Relaxed structures: Ba2Ag2S2Se

Biaxial strain was applied to Ba2Ag2S2Se in the (001) plane. Positive strain is tensile. Indices refer to the conventional cell of the ordered crystal (C2/m). The atoms and the rest of the lattice relaxed, so that the only stress is the imposed one.

Ba2Ag2S2Se (C2/m), relaxed in AM05 (VASP):
{"group": "C2/m", "cell": {"a": 14.775, "b": 4.399, "c": 6.255, "beta": 106.6}, "sites": [["Ag", "4i", 0.0981, 0, 0.7021], ["Ba", "4i", 0.1584, 0.5, 0.1954], ["S", "4i", 0.1772, 0.5, 0.7007], ["Se", "2a", 0, 0, 0]]}

Ba2Ag2S2Se (C2/m), relaxed in N12 (VASP):
{"group": "C2/m", "cell": {"a": 14.881, "b": 4.411, "c": 6.235, "beta": 106.44}, "sites": [["Ag", "4i", 0.1006, 0, 0.7049], ["Ba", "4i", 0.1578, 0.5, 0.1948], ["S", "4i", 0.1801, 0.5, 0.7022], ["Se", "2a", 0, 0, 0]]}

Ba2Ag2S2Se (C2/m), relaxed in LDA (SIESTA):
{"group": "C2/m", "cell": {"a": 14.525, "b": 4.37, "c": 6.161, "beta": 107.21}, "sites": [["Ag", "4i", 0.0916, 0, 0.681], ["Ba", "4i", 0.159, 0.5, 0.1945], ["S", "4i", 0.1765, 0.5, 0.6988], ["Se", "2a", 0, 0, 0]]}

Ba2Ag2S2Se (C2/m), -1.5% biaxial strain in the (001) plane, relaxed in HSE06 (our DFT code):
{"group": "C2/m", "cell": {"a": 14.848, "b": 4.388, "c": 6.36, "beta": 106.12}, "sites": [["Ag", "4i", 0.0963, 0, 0.7014], ["Ba", "4i", 0.1585, 0.5, 0.197], ["S", "4i", 0.1797, 0.5, 0.6998], ["Se", "2a", 0, 0, 0]]}

Ba2Ag2S2Se (C2/m), -1.5% biaxial strain in the (001) plane, relaxed in PBEsol (our DFT code):
{"group": "C2/m", "cell": {"a": 14.42, "b": 4.322, "c": 6.268, "beta": 106.52}, "sites": [["Ag", "4i", 0.091, 0, 0.689], ["Ba", "4i", 0.1599, 0.5, 0.1973], ["S", "4i", 0.1751, 0.5, 0.6964], ["Se", "2a", 0, 0, 0]]}

Ba2Ag2S2Se (C2/m), -1.5% biaxial strain in the (001) plane, relaxed in r2SCAN (our DFT code):
{"group": "C2/m", "cell": {"a": 14.673, "b": 4.395, "c": 6.366, "beta": 106.85}, "sites": [["Ag", "4i", 0.09, 0, 0.6878], ["Ba", "4i", 0.16, 0.5, 0.1956], ["S", "4i", 0.175, 0.5, 0.6949], ["Se", "2a", 0, 0, 0]]}

Ba2Ag2S2Se (C2/m), -1.5% biaxial strain in the (001) plane, relaxed in N12 (VASP):
{"group": "C2/m", "cell": {"a": 14.661, "b": 4.345, "c": 6.283, "beta": 106.27}, "sites": [["Ag", "4i", 0.0963, 0, 0.6986], ["Ba", "4i", 0.1588, 0.5, 0.1961], ["S", "4i", 0.1784, 0.5, 0.6984], ["Se", "2a", 0, 0, 0]]}

Ba2Ag2S2Se (C2/m), -1.5% biaxial strain in the (001) plane, relaxed in optB88-vdW (CP2K):
{"group": "C2/m", "cell": {"a": 14.815, "b": 4.447, "c": 6.371, "beta": 106.51}, "sites": [["Ag", "4i", 0.0905, 0, 0.6812], ["Ba", "4i", 0.1588, 0.5, 0.1954], ["S", "4i", 0.1782, 0.5, 0.698], ["Se", "2a", 0, 0, 0]]}

Ba2Ag2S2Se (C2/m), -1.5% biaxial strain in the (001) plane, relaxed in LDA (SIESTA):
{"group": "C2/m", "cell": {"a": 14.306, "b": 4.304, "c": 6.211, "beta": 106.31}, "sites": [["Ag", "4i", 0.0897, 0, 0.6798], ["Ba", "4i", 0.1592, 0.5, 0.1979], ["S", "4i", 0.1763, 0.5, 0.6979], ["Se", "2a", 0, 0, 0]]}

Ba2Ag2S2Se (C2/m), +1.5% biaxial strain in the (001) plane, relaxed in HSE06 (our DFT code):
{"group": "C2/m", "cell": {"a": 15.302, "b": 4.522, "c": 6.263, "beta": 106.31}, "sites": [["Ag", "4i", 0.1046, 0, 0.7126], ["Ba", "4i", 0.1563, 0.5, 0.1947], ["S", "4i", 0.1829, 0.5, 0.7068], ["Se", "2a", 0, 0, 0]]}

Ba2Ag2S2Se (C2/m), +1.5% biaxial strain in the (001) plane, relaxed in PBEsol (our DFT code):
{"group": "C2/m", "cell": {"a": 14.859, "b": 4.453, "c": 6.172, "beta": 107.83}, "sites": [["Ag", "4i", 0.0957, 0, 0.6926], ["Ba", "4i", 0.1589, 0.5, 0.1918], ["S", "4i", 0.176, 0.5, 0.6995], ["Se", "2a", 0, 0, 0]]}

Ba2Ag2S2Se (C2/m), +1.5% biaxial strain in the (001) plane, relaxed in r2SCAN (our DFT code):
{"group": "C2/m", "cell": {"a": 15.12, "b": 4.528, "c": 6.267, "beta": 108.05}, "sites": [["Ag", "4i", 0.0945, 0, 0.6905], ["Ba", "4i", 0.1589, 0.5, 0.1901], ["S", "4i", 0.1762, 0.5, 0.6978], ["Se", "2a", 0, 0, 0]]}

Ba2Ag2S2Se (C2/m), +1.5% biaxial strain in the (001) plane, relaxed in N12 (VASP):
{"group": "C2/m", "cell": {"a": 15.11, "b": 4.477, "c": 6.195, "beta": 106.08}, "sites": [["Ag", "4i", 0.1072, 0, 0.7169], ["Ba", "4i", 0.1559, 0.5, 0.1956], ["S", "4i", 0.183, 0.5, 0.7081], ["Se", "2a", 0, 0, 0]]}

Ba2Ag2S2Se (C2/m), +1.5% biaxial strain in the (001) plane, relaxed in LDA (SIESTA):
{"group": "C2/m", "cell": {"a": 14.742, "b": 4.436, "c": 6.119, "beta": 108.07}, "sites": [["Ag", "4i", 0.0933, 0, 0.6817], ["Ba", "4i", 0.1588, 0.5, 0.1915], ["S", "4i", 0.1767, 0.5, 0.6995], ["Se", "2a", 0, 0, 0]]}

Ba2Ag2S2Se (C2/m), +3% biaxial strain in the (001) plane, relaxed in HSE06 (our DFT code):
{"group": "C2/m", "cell": {"a": 15.529, "b": 4.588, "c": 6.22, "beta": 106.23}, "sites": [["Ag", "4i", 0.1089, 0, 0.7193], ["Ba", "4i", 0.1548, 0.5, 0.1945], ["S", "4i", 0.1846, 0.5, 0.7105], ["Se", "2a", 0, 0, 0]]}

Ba2Ag2S2Se (C2/m), +3% biaxial strain in the (001) plane, relaxed in PBEsol (our DFT code):
{"group": "C2/m", "cell": {"a": 15.078, "b": 4.519, "c": 6.134, "beta": 108.33}, "sites": [["Ag", "4i", 0.0981, 0, 0.695], ["Ba", "4i", 0.1581, 0.5, 0.1899], ["S", "4i", 0.1767, 0.5, 0.7011], ["Se", "2a", 0, 0, 0]]}

Ba2Ag2S2Se (C2/m), +3% biaxial strain in the (001) plane, relaxed in r2SCAN (our DFT code):
{"group": "C2/m", "cell": {"a": 15.343, "b": 4.595, "c": 6.226, "beta": 108.53}, "sites": [["Ag", "4i", 0.0967, 0, 0.6918], ["Ba", "4i", 0.1581, 0.5, 0.1879], ["S", "4i", 0.1768, 0.5, 0.6991], ["Se", "2a", 0, 0, 0]]}

Ba2Ag2S2Se (C2/m), +3% biaxial strain in the (001) plane, relaxed in AM05 (VASP):
{"group": "C2/m", "cell": {"a": 15.243, "b": 4.53, "c": 6.179, "beta": 104.62}, "sites": [["Ag", "4i", 0.1166, 0, 0.7369], ["Ba", "4i", 0.1526, 0.5, 0.201], ["S", "4i", 0.1864, 0.5, 0.7173], ["Se", "2a", 0, 0, 0]]}

Ba2Ag2S2Se (C2/m), +3% biaxial strain in the (001) plane, relaxed in N12 (VASP):
{"group": "C2/m", "cell": {"a": 15.337, "b": 4.544, "c": 6.152, "beta": 105.61}, "sites": [["Ag", "4i", 0.1136, 0, 0.729], ["Ba", "4i", 0.1538, 0.5, 0.197], ["S", "4i", 0.186, 0.5, 0.714], ["Se", "2a", 0, 0, 0]]}

Ba2Ag2S2Se (C2/m), +3% biaxial strain in the (001) plane, relaxed in LDA (SIESTA):
{"group": "C2/m", "cell": {"a": 14.958, "b": 4.501, "c": 6.081, "beta": 108.88}, "sites": [["Ag", "4i", 0.0949, 0, 0.682], ["Ba", "4i", 0.1584, 0.5, 0.1887], ["S", "4i", 0.177, 0.5, 0.7], ["Se", "2a", 0, 0, 0]]}

Ba2Ag2S2Se (C2/m), +3% biaxial strain in the (001) plane, other dimensions held, relaxed in HSE06 (our DFT code):
{"group": "C2/m", "cell": {"a": 15.527, "b": 4.588, "c": 6.323, "beta": 106.82}, "sites": [["Ag", "4i", 0.1082, 0, 0.7229], ["Ba", "4i", 0.1557, 0.5, 0.1952], ["S", "4i", 0.1834, 0.5, 0.7096], ["Se", "2a", 0, 0, 0]]}

Ba2Ag2S2Se (C2/m), +3% biaxial strain in the (001) plane, other dimensions held, relaxed in PBEsol (our DFT code):
{"group": "C2/m", "cell": {"a": 15.078, "b": 4.519, "c": 6.232, "beta": 107.7}, "sites": [["Ag", "4i", 0.1013, 0, 0.7066], ["Ba", "4i", 0.1577, 0.5, 0.1928], ["S", "4i", 0.1776, 0.5, 0.7036], ["Se", "2a", 0, 0, 0]]}

Ba2Ag2S2Se (C2/m), +3% biaxial strain in the (001) plane, other dimensions held, relaxed in r2SCAN (our DFT code):
{"group": "C2/m", "cell": {"a": 15.343, "b": 4.595, "c": 6.329, "beta": 107.97}, "sites": [["Ag", "4i", 0.0988, 0, 0.7008], ["Ba", "4i", 0.158, 0.5, 0.1905], ["S", "4i", 0.1773, 0.5, 0.7007], ["Se", "2a", 0, 0, 0]]}

Ba2Ag2S2Se (C2/m), +3% biaxial strain in the (001) plane, other dimensions held, relaxed in N12 (VASP):
{"group": "C2/m", "cell": {"a": 15.331, "b": 4.544, "c": 6.25, "beta": 106.88}, "sites": [["Ag", "4i", 0.1109, 0, 0.7274], ["Ba", "4i", 0.1554, 0.5, 0.1956], ["S", "4i", 0.1833, 0.5, 0.7108], ["Se", "2a", 0, 0, 0]]}

Ba2Ag2S2Se (C2/m), +3% biaxial strain in the (001) plane, other dimensions held, relaxed in LDA (SIESTA):
{"group": "C2/m", "cell": {"a": 14.96, "b": 4.501, "c": 6.178, "beta": 107.7}, "sites": [["Ag", "4i", 0.0963, 0, 0.6887], ["Ba", "4i", 0.158, 0.5, 0.1911], ["S", "4i", 0.1773, 0.5, 0.7007], ["Se", "2a", 0, 0, 0]]}
